Relaxed structures: SiGe

Films of SiGe with (010) faces were cut to different thicknesses. Hydrogen caps every broken bond. The in-plane lattice was held at the bulk's, and all atoms relaxed.

The (010) surface of SiGe (Ama2), 5.5 Å film, hydrogen-capped, relaxed in PBEsol (GPAW):
16
Lattice="7.8594 0 0 0 3.9315 0 0 0 18.9481" pbc="T T F"
H 0.478 0.234 6.45
H 0.478 1.732 6.45
H 4.433 0.188 6.529
H 4.433 1.778 6.529
Ge 0.506 2.949 7.404
Si 4.409 2.949 7.451
Si 2.47 2.949 8.757
Ge 6.375 2.949 8.811
Ge 2.445 0.983 10.137
Si 6.4 0.983 10.191
Si 0.479 0.983 11.498
Ge 4.435 0.983 11.544
H 0.503 2.154 12.419
H 0.503 3.744 12.419
H 4.407 2.2 12.499
H 4.407 3.698 12.499

The (010) surface of SiGe (Ama2), 11.1 Å film, hydrogen-capped, relaxed in PBEsol (GPAW):
24
Lattice="7.8594 0 0 0 3.9315 0 0 0 24.4863" pbc="T T F"
H 0.486 0.236 6.424
H 0.486 1.73 6.424
H 4.424 0.187 6.553
H 4.424 1.779 6.553
Ge 0.509 2.949 7.377
Si 4.407 2.949 7.477
Si 2.45 2.949 8.764
Ge 6.396 2.949 8.81
Ge 2.416 0.983 10.148
Si 6.426 0.983 10.189
Ge 4.44 0.983 11.528
Si 0.47 0.983 11.576
Si 0.47 2.949 12.911
Ge 4.44 2.949 12.959
Ge 2.416 2.949 14.338
Si 6.426 2.949 14.297
Si 2.45 0.983 15.722
Ge 6.396 0.983 15.676
Si 4.407 0.983 17.009
Ge 0.509 0.983 17.109
H 4.424 2.153 17.933
H 4.424 3.744 17.933
H 0.486 2.202 18.062
H 0.486 3.695 18.062

The (010) surface of SiGe (Ama2), 16.6 Å film, hydrogen-capped, relaxed in PBEsol (GPAW):
32
Lattice="7.8594 0 0 0 3.9315 0 0 0 30.0244" pbc="T T F"
H 0.488 0.237 6.417
H 0.488 1.729 6.417
H 4.422 0.187 6.56
H 4.422 1.779 6.56
Ge 0.51 2.949 7.369
Si 4.406 2.949 7.484
Si 2.445 2.949 8.765
Ge 6.402 2.949 8.808
Ge 2.408 0.983 10.149
Si 6.432 0.983 10.188
Ge 4.441 0.983 11.513
Si 0.468 0.983 11.589
Si 0.471 2.949 12.929
Ge 4.441 2.949 12.94
Ge 2.435 2.949 14.341
Si 6.409 2.949 14.3
Si 2.479 0.983 15.724
Ge 6.365 0.983 15.683
Ge 0.511 0.983 17.084
Si 4.4 0.983 17.095
Si 4.398 2.949 18.436
Ge 0.511 2.949 18.511
Si 2.503 2.949 19.837
Ge 6.337 2.949 19.875
Ge 2.472 0.983 21.216
Si 6.374 0.983 21.259
Si 0.477 0.983 22.54
Ge 4.44 0.983 22.656
H 0.493 2.153 23.465
H 0.493 3.745 23.465
H 4.417 2.203 23.608
H 4.417 3.695 23.608

The (010) surface of SiGe (Ama2), 22.2 Å film, hydrogen-capped, relaxed in PBEsol (GPAW):
40
Lattice="7.8594 0 0 0 3.9315 0 0 0 35.5626" pbc="T T F"
H 0.488 0.237 6.413
H 0.488 1.728 6.413
H 4.422 0.187 6.56
H 4.422 1.779 6.56
Ge 0.51 2.949 7.364
Si 4.406 2.949 7.484
Si 2.443 2.949 8.763
Ge 6.404 2.949 8.806
Ge 2.406 0.983 10.148
Si 6.434 0.983 10.186
Ge 4.441 0.983 11.508
Si 0.467 0.983 11.59
Si 0.47 2.949 12.933
Ge 4.442 2.949 12.934
Ge 2.44 2.949 14.339
Si 6.404 2.949 14.299
Si 2.485 0.983 15.723
Ge 6.357 0.983 15.683
Ge 0.512 0.983 17.07
Si 4.398 0.983 17.108
Ge 0.512 2.949 18.493
Si 4.398 2.949 18.455
Si 2.485 2.949 19.84
Ge 6.357 2.949 19.879
Ge 2.44 0.983 21.223
Si 6.404 0.983 21.263
Si 0.47 0.983 22.63
Ge 4.442 0.983 22.629
Si 0.467 2.949 23.972
Ge 4.441 2.949 24.055
Ge 2.406 2.949 25.415
Si 6.434 2.949 25.377
Si 2.443 0.983 26.799
Ge 6.404 0.983 26.757
Si 4.406 0.983 28.078
Ge 0.51 0.983 28.198
H 4.422 2.153 29.003
H 4.422 3.745 29.003
H 0.488 2.203 29.15
H 0.488 3.694 29.15
